Relaxed structures: Hf2CN

In Hf2CN, every N atom was replaced by B, O or P. Each began in the structure of Hf2CN, and the atoms and the lattice relaxed within its symmetry.

Hf2CN (R-3m), relaxed in optB88-vdW (VASP):
{"group": "R-3m", "cell": {"a": 3.248, "c": 15.913}, "sites": [["C", "3b", 0, 0, 0.5], ["Hf", "6c", 0, 0, 0.2487], ["N", "3a", 0, 0, 0]]}

Hf2CB (R-3m), relaxed in PBEsol (our DFT code):
{"group": "R-3m", "cell": {"a": 3.282, "c": 16.619}, "sites": [["B", "3a", 0, 0, 0], ["C", "3b", 0, 0, 0.5], ["Hf", "6c", 0, 0, 0.2455]]}

Hf2CB (R-3m), relaxed in optB88-vdW (VASP):
{"group": "R-3m", "cell": {"a": 3.313, "c": 16.775}, "sites": [["B", "3a", 0, 0, 0], ["C", "3b", 0, 0, 0.5], ["Hf", "6c", 0, 0, 0.2455]]}

Hf2CO (R-3m), relaxed in optB88-vdW (VASP):
{"group": "R-3m", "cell": {"a": 3.254, "c": 16.02}, "sites": [["C", "3b", 0, 0, 0.5], ["Hf", "6c", 0, 0, 0.2429], ["O", "3a", 0, 0, 0]]}

Hf2CP (R-3m), relaxed in PBEsol (our DFT code):
{"group": "R-3m", "cell": {"a": 3.406, "c": 17.611}, "sites": [["C", "3b", 0, 0, 0.5], ["Hf", "6c", 0, 0, 0.2372], ["P", "3a", 0, 0, 0]]}

Hf2CP (R-3m), relaxed in optB88-vdW (VASP):
{"group": "R-3m", "cell": {"a": 3.441, "c": 17.764}, "sites": [["C", "3b", 0, 0, 0.5], ["Hf", "6c", 0, 0, 0.2369], ["P", "3a", 0, 0, 0]]}

Hf2CB (R-3m), held on the lattice of Hf2CN, relaxed in PBEsol (our DFT code):
{"group": "R-3m", "cell": {"a": 3.224, "c": 15.791}, "sites": [["B", "3a", 0, 0, 0], ["C", "3b", 0, 0, 0.5], ["Hf", "6c", 0, 0, 0.2464]]}

Hf2CB (R-3m), held on the lattice of Hf2CN, relaxed in optB88-vdW (VASP):
{"group": "R-3m", "cell": {"a": 3.248, "c": 15.913}, "sites": [["B", "3a", 0, 0, 0], ["C", "3b", 0, 0, 0.5], ["Hf", "6c", 0, 0, 0.2465]]}
